Relaxed structures: BaCu2Si

In BaCu2Si, every Cu atom was replaced by Li, Pd or Au. Each began in the structure of BaCu2Si, and the atoms and the lattice relaxed within its symmetry.

BaCu2Si (P63/mmc), relaxed in PBEsol (VASP):
{"group": "P6_3/mmc", "cell": {"a": 4.141, "c": 11.127}, "sites": [["Ba", "2c", "1/3", "2/3", 0.25], ["Cu", "4f", "1/3", "2/3", 0.53], ["Si", "2a", 0, 0, 0]]}

BaLi2Si (P63/mmc), relaxed in r2SCAN (VASP):
{"group": "P6_3/mmc", "cell": {"a": 4.559, "c": 10.817}, "sites": [["Ba", "2c", "1/3", "2/3", 0.25], ["Li", "4f", "1/3", "2/3", 0.5354], ["Si", "2a", 0, 0, 0]]}

BaLi2Si (P63/mmc), relaxed in PBEsol (VASP):
{"group": "P6_3/mmc", "cell": {"a": 4.51, "c": 10.701}, "sites": [["Ba", "2c", "1/3", "2/3", 0.25], ["Li", "4f", "1/3", "2/3", 0.5367], ["Si", "2a", 0, 0, 0]]}

BaPd2Si (P63/mmc), relaxed in PBEsol (VASP):
{"group": "P6_3/mmc", "cell": {"a": 4.259, "c": 11.24}, "sites": [["Ba", "2c", "1/3", "2/3", 0.25], ["Pd", "4f", "1/3", "2/3", 0.5462], ["Si", "2a", 0, 0, 0]]}

BaAu2Si (P63/mmc), relaxed in PBEsol (VASP):
{"group": "P6_3/mmc", "cell": {"a": 4.411, "c": 11.369}, "sites": [["Au", "4f", "1/3", "2/3", 0.555], ["Ba", "2c", "1/3", "2/3", 0.25], ["Si", "2a", 0, 0, 0]]}

BaPd2Si (P63/mmc), held on the lattice of BaCu2Si, relaxed in r2SCAN (VASP):
{"group": "P6_3/mmc", "cell": {"a": 4.173, "c": 11.269}, "sites": [["Ba", "2c", "1/3", "2/3", 0.25], ["Pd", "4f", "1/3", "2/3", 0.5506], ["Si", "2a", 0, 0, 0]]}

BaPd2Si (P63/mmc), held on the lattice of BaCu2Si, relaxed in PBEsol (VASP):
{"group": "P6_3/mmc", "cell": {"a": 4.141, "c": 11.127}, "sites": [["Ba", "2c", "1/3", "2/3", 0.25], ["Pd", "4f", "1/3", "2/3", 0.552], ["Si", "2a", 0, 0, 0]]}
